Relaxed structures: Nb5Ir4Zn

In Nb5Ir4Zn, one Nb atom in 20 (site 2 of 3) was replaced by Sc, V or Ta. All runs used one cell of 40 atoms, in which the atoms and the lattice relaxed.

Nb5Ir4Zn (P4/mmm), relaxed in r2SCAN:
{"group": "P4/mmm", "cell": {"a": 2.86, "c": 19.388}, "sites": [["Ir", "2h", 0.5, 0.5, 0.0991], ["Ir", "2h", 0.5, 0.5, 0.2998], ["Nb", "1a", 0, 0, 0], ["Nb", "2g", 0, 0, 0.1997], ["Nb", "2g", 0, 0, 0.3978], ["Zn", "1d", 0.5, 0.5, 0.5]]}

Nb5Ir4Zn (P4/mmm), relaxed in PBEsol:
{"group": "P4/mmm", "cell": {"a": 2.84, "c": 19.308}, "sites": [["Ir", "2h", 0.5, 0.5, 0.0993], ["Ir", "2h", 0.5, 0.5, 0.3001], ["Nb", "1a", 0, 0, 0], ["Nb", "2g", 0, 0, 0.1999], ["Nb", "2g", 0, 0, 0.398], ["Zn", "1d", 0.5, 0.5, 0.5]]}

Sc substituting for Nb (site 2 of 3) in Nb5Ir4Zn (P4/mmm), 1 in 20, relaxed in r2SCAN:
{"group": "I4mm", "cell": {"a": 5.747, "c": 38.551}, "sites": [["Ir", "8c", 0.2491, 0.2491, 0.6496], ["Ir", "8c", 0.2493, 0.2493, 0.5499], ["Ir", "8c", 0.2499, 0.2499, 0.35], ["Ir", "8c", 0.25, 0.25, 0.9506], ["Nb", "2a", 0, 0, 0.0005], ["Nb", "2a", 0, 0, 0.198], ["Nb", "2a", 0, 0, 0.301], ["Nb", "2a", 0, 0, 0.4004], ["Nb", "2a", 0, 0, 0.5005], ["Nb", "2a", 0, 0, 0.6], ["Nb", "2a", 0, 0, 0.6982], ["Nb", "2a", 0, 0, 0.801], ["Nb", "2a", 0, 0, 0.9003], ["Nb", "4b", 0, 0.5, 0.0999], ["Nb", "4b", 0, 0.5, 0.1991], ["Nb", "4b", 0, 0.5, 0.301], ["Nb", "4b", 0, 0.5, 0.4001], ["Nb", "4b", 0, 0.5, 0.5], ["Sc", "2a", 0, 0, 0.1], ["Zn", "8c", 0.2498, 0.2498, 0.2498]]}

Sc substituting for Nb (site 2 of 3) in Nb5Ir4Zn (P4/mmm), 1 in 20, relaxed in PBEsol:
{"group": "I4mm", "cell": {"a": 5.704, "c": 38.398}, "sites": [["Ir", "8c", 0.249, 0.249, 0.65], ["Ir", "8c", 0.2492, 0.2492, 0.5498], ["Ir", "8c", 0.25, 0.25, 0.3498], ["Ir", "8c", 0.25, 0.25, 0.9505], ["Nb", "2a", 0, 0, 0.0005], ["Nb", "2a", 0, 0, 0.1983], ["Nb", "2a", 0, 0, 0.3009], ["Nb", "2a", 0, 0, 0.4002], ["Nb", "2a", 0, 0, 0.5005], ["Nb", "2a", 0, 0, 0.6001], ["Nb", "2a", 0, 0, 0.6985], ["Nb", "2a", 0, 0, 0.8009], ["Nb", "2a", 0, 0, 0.9002], ["Nb", "4b", 0, 0.5, 0.1001], ["Nb", "4b", 0, 0.5, 0.1993], ["Nb", "4b", 0, 0.5, 0.3008], ["Nb", "4b", 0, 0.5, 0.4], ["Nb", "4b", 0, 0.5, 0.4999], ["Sc", "2a", 0, 0, 0.1001], ["Zn", "8c", 0.2497, 0.2497, 0.2498]]}

V substituting for Nb (site 2 of 3) in Nb5Ir4Zn (P4/mmm), 1 in 20, relaxed in r2SCAN:
{"group": "I4mm", "cell": {"a": 5.708, "c": 38.703}, "sites": [["Ir", "8c", 0.2459, 0.2459, 0.0508], ["Ir", "8c", 0.2464, 0.2464, 0.1486], ["Ir", "8c", 0.2492, 0.2492, 0.4509], ["Ir", "8c", 0.2499, 0.2499, 0.3502], ["Nb", "2a", 0, 0, 0.1989], ["Nb", "2a", 0, 0, 0.3009], ["Nb", "2a", 0, 0, 0.4003], ["Nb", "2a", 0, 0, 0.5014], ["Nb", "2a", 0, 0, 0.5996], ["Nb", "2a", 0, 0, 0.6975], ["Nb", "2a", 0, 0, 0.8011], ["Nb", "2a", 0, 0, 0.9006], ["Nb", "2a", 0, 0, 0.9998], ["Nb", "4b", 0, 0.5, 0.0007], ["Nb", "4b", 0, 0.5, 0.0997], ["Nb", "4b", 0, 0.5, 0.1982], ["Nb", "4b", 0, 0.5, 0.301], ["Nb", "4b", 0, 0.5, 0.4004], ["V", "2a", 0, 0, 0.1001], ["Zn", "8c", 0.2487, 0.2487, 0.7495]]}

V substituting for Nb (site 2 of 3) in Nb5Ir4Zn (P4/mmm), 1 in 20, relaxed in PBEsol:
{"group": "I4mm", "cell": {"a": 5.667, "c": 38.536}, "sites": [["Ir", "8c", 0.246, 0.246, 0.0508], ["Ir", "8c", 0.2465, 0.2465, 0.1488], ["Ir", "8c", 0.2492, 0.2492, 0.4508], ["Ir", "8c", 0.2499, 0.2499, 0.35], ["Nb", "2a", 0, 0, 0.1992], ["Nb", "2a", 0, 0, 0.3007], ["Nb", "2a", 0, 0, 0.4001], ["Nb", "2a", 0, 0, 0.5013], ["Nb", "2a", 0, 0, 0.5998], ["Nb", "2a", 0, 0, 0.6977], ["Nb", "2a", 0, 0, 0.8009], ["Nb", "2a", 0, 0, 0.9004], ["Nb", "2a", 0, 0, 0.9998], ["Nb", "4b", 0, 0.5, 0.0006], ["Nb", "4b", 0, 0.5, 0.0999], ["Nb", "4b", 0, 0.5, 0.1984], ["Nb", "4b", 0, 0.5, 0.3008], ["Nb", "4b", 0, 0.5, 0.4003], ["V", "2a", 0, 0, 0.1003], ["Zn", "8c", 0.2485, 0.2485, 0.7495]]}

Ta substituting for Nb (site 2 of 3) in Nb5Ir4Zn (P4/mmm), 1 in 20, relaxed in r2SCAN:
{"group": "I4mm", "cell": {"a": 5.722, "c": 38.771}, "sites": [["Ir", "8c", 0.2497, 0.2497, 0.1497], ["Ir", "8c", 0.2497, 0.2497, 0.0497], ["Ir", "8c", 0.25, 0.25, 0.4505], ["Ir", "8c", 0.25, 0.25, 0.3501], ["Nb", "2a", 0, 0, 0.1988], ["Nb", "2a", 0, 0, 0.3011], ["Nb", "2a", 0, 0, 0.4002], ["Nb", "2a", 0, 0, 0.5], ["Nb", "2a", 0, 0, 0.5998], ["Nb", "2a", 0, 0, 0.6988], ["Nb", "2a", 0, 0, 0.8011], ["Nb", "2a", 0, 0, 0.9002], ["Nb", "2a", 0, 0, 0], ["Nb", "4b", 0, 0.5, 0.0001], ["Nb", "4b", 0, 0.5, 0.0999], ["Nb", "4b", 0, 0.5, 0.1988], ["Nb", "4b", 0, 0.5, 0.3012], ["Nb", "4b", 0, 0.5, 0.4002], ["Ta", "2a", 0, 0, 0.0998], ["Zn", "8c", 0.25, 0.25, 0.75]]}

Ta substituting for Nb (site 2 of 3) in Nb5Ir4Zn (P4/mmm), 1 in 20, relaxed in PBEsol:
{"group": "I4mm", "cell": {"a": 5.682, "c": 38.598}, "sites": [["Ir", "8c", 0.2498, 0.2498, 0.0498], ["Ir", "8c", 0.2499, 0.2499, 0.15], ["Ir", "8c", 0.25, 0.25, 0.4504], ["Ir", "8c", 0.25, 0.25, 0.8499], ["Nb", "2a", 0, 0, 0.199], ["Nb", "2a", 0, 0, 0.301], ["Nb", "2a", 0, 0, 0.4], ["Nb", "2a", 0, 0, 0.5], ["Nb", "2a", 0, 0, 0.5999], ["Nb", "2a", 0, 0, 0.699], ["Nb", "2a", 0, 0, 0.801], ["Nb", "2a", 0, 0, 0.9], ["Nb", "2a", 0, 0, 0], ["Nb", "4b", 0, 0.5, 0], ["Nb", "4b", 0, 0.5, 0.1], ["Nb", "4b", 0, 0.5, 0.199], ["Nb", "4b", 0, 0.5, 0.301], ["Nb", "4b", 0, 0.5, 0.4], ["Ta", "2a", 0, 0, 0.0999], ["Zn", "8c", 0.2499, 0.2499, 0.25]]}
